Relaxed structures: CoNiSi4

One point defect at a time was put into CoNiSi4: Co vacancy; Co-on-Ni antisite; Si interstitial. The perfect cell has 24 atoms. Its lattice was held, and the atoms relaxed.

A neutral Co vacancy in CoNiSi4 (P4/mmm), 24-atom cell, relaxed in PBE (VASP):
{"group": "I-42m", "cell": {"a": 7.611, "c": 10.771}, "sites": [["Co", "2a", 0, 0, 0], ["Co", "4c", 0, 0.5, 0], ["Ni", "8i", 0.2286, 0.2286, 0.2612], ["Si", "16j", 0.0086, 0.2492, 0.8766], ["Si", "16j", 0.0215, 0.2485, 0.622]]}

A neutral Si interstitial in CoNiSi4 (P4/mmm), 24-atom cell, relaxed in PBE (VASP):
{"group": "I4mm", "cell": {"a": 7.611, "c": 10.771}, "sites": [["Co", "2a", 0, 0, 0.0079], ["Co", "2a", 0, 0, 0.5107], ["Co", "4b", 0, 0.5, 0.487], ["Ni", "8c", 0.2491, 0.2491, 0.2484], ["Si", "2a", 0, 0, 0.2241], ["Si", "8d", 0, 0.2446, 0.8727], ["Si", "8d", 0, 0.2465, 0.3807], ["Si", "8d", 0, 0.251, 0.6236], ["Si", "8d", 0, 0.2735, 0.113]]}
